Computed properties of CaSi2O5 (Cmcm)

CaSi2O5 was built from CaSe2O5 (C2/c) by replacing Se by Si.

Structure relaxed by PBEsol in the program VASP. Also run on that structure: the hybrid HSE06 (VASP). Relaxed separately: the machine-learned potential MACE-MPA-0+D3(BJ).

Computing times, on virtual CPUs of a shared Intel Xeon server
Method | k-points | One run
PBEsol (VASP) | 4×4×5 | 2.9 min on 2 CPUs
r2SCAN (VASP) | 4×4×5 | 6.6 min on 1 CPU
HSE06 (VASP) | 3×3×3 | 4.7 min on 16 CPUs
MACE-MPA-0+D3(BJ) | n/a | under 1 s on 1 CPU
One run is the wall time to compute the 16-atom cell from scratch, at fixed geometry with those k-points, plus any analysis of its bands, orbitals and charges, which differs between methods.

An atom moved by 1.2 Å as the cell relaxed, so its bonds may not be those that it was built with. The cell's proportions changed by 106% as it relaxed. A machine-learned potential finds that this structure, once disturbed, distorts and gains at least 92 meV per atom.

Band gap (eV): PBEsol gives 4.45, HSE06 gives 6.28
Formation energy (eV/atom): PBEsol gives −2.822, MACE-MPA-0+D3(BJ) gives −2.915
Volume per atom (Å³): PBEsol gives 12.73, MACE-MPA-0+D3(BJ) gives 12.67
Harmonic-mean electron mass (m_e): PBEsol gives 0.534

In PBEsol the gap is nearly direct; the valence edge is mainly O p; the conduction edge is mainly O s and Ca d.

A sample of this composition has been made, with a cell that fits P-1 (Kudoh et al., 1998).

At 0 K, MACE-MPA-0+D3(BJ) finds it unstable against strain.

The crystal is orthorhombic (Cmcm). Its primitive cell in fractional coordinates:
a, b, c = 8.012, 8.012, 3.703 Å; α, β, γ = 90°, 90°, 121.06°
O 0.6655 0.3345 0.25
O 0.3345 0.6655 0.75
O 0.0826 0.2575 0.75
O 0.9174 0.7425 0.25
O 0.7425 0.9174 0.75
O 0.2575 0.0826 0.25
O 0.0652 0.4728 0.25
O 0.9348 0.5272 0.75
O 0.5272 0.9348 0.25
O 0.4728 0.0652 0.75
Ca 0.9086 0.0914 0.25
Ca 0.0914 0.9086 0.75
Si 0.8823 0.5269 0.2499
Si 0.1177 0.4731 0.7501
Si 0.4731 0.1177 0.2501
Si 0.5269 0.8823 0.7499